Crystal record: La3PtCu (C2/m)

The starting structure is a calculated one from the Alexandria database (agm005855397).

Method
r2SCAN: meta-GGA DFT (our DFT code), gave the structure
HSE06: hybrid DFT (our DFT code), at the r2SCAN geometry
PBEsol: plane-wave DFT (our DFT code), relaxed for itself
PET-MAD-S 1.6: machine-learned potential, relaxed for itself

Computing times, on virtual CPUs of a shared AMD EPYC server
Method | k-points | One run
r2SCAN (our DFT code) | 8×5×8 | 2.4 min on 2 CPUs
PBEsol (our DFT code) | 8×5×8 | 2.4 min on 2 CPUs
HSE06 (our DFT code) | 8×5×8 | 98 s on 16 CPUs
HSEsol (our DFT code) | 8×5×8 | 80 s on 16 CPUs
PET-MAD-S 1.6 | n/a | under 1 s on 1 CPU
One run is the wall time to compute the 10-atom cell from scratch, at fixed geometry with those k-points, plus any analysis of its bands, orbitals and charges, which differs between methods.

HSE06 tends to make a metal's bands too wide and its moments too large, so a GGA is often nearer to measurement. The density of states is a broadened average over interpolated bands, and can be 20% or more from the value at the Fermi level itself.

Properties
Property | Method and value
Formation energy (eV/atom) | r2SCAN gives −0.556, PBEsol gives −0.464, PET-MAD-S 1.6 gives −0.570
Volume per atom (Å³) | r2SCAN gives 28.27, PBEsol gives 26.69, PET-MAD-S 1.6 gives 28.46
Bulk modulus (GPa) | PBEsol gives 47
Density of states at E_F (states/eV per atom) | r2SCAN gives 0.92, HSE06 gives 0.76, PBEsol gives 0.94
Shear modulus (GPa) | PBEsol gives 17
Debye temperature from elasticity (K) | PBEsol gives 160

It has no band gap in r2SCAN, and the states at the Fermi level are mainly La d. It has none in HSE06 or HSEsol either. PBEsol in the program GPAW has no result, as it didn't converge within the allowed steps.

Stability
At 0 K, PBEsol finds no imaginary vibration at the zone centre, though PET-MAD-S 1.6 finds a vibration that is very soft or unstable.

Structure
The crystal is monoclinic (C2/m). Its primitive cell in POSCAR format:
La3PtCu
1.0
0 4.0761 0
-1.1419 0 6.7893
10.2202 -2.038 -0.0183
Cu La Pt
2 6 2
Direct
0.2373 0.5943 0.4745
0.7627 0.4057 0.5255
0.006 0.2541 0.0121
0.994 0.7459 0.9879
0.1798 0.1151 0.3596
0.8202 0.8849 0.6404
0.367 0.404 0.7341
0.633 0.596 0.2659
0.4217 0.974 0.8434
0.5783 0.026 0.1566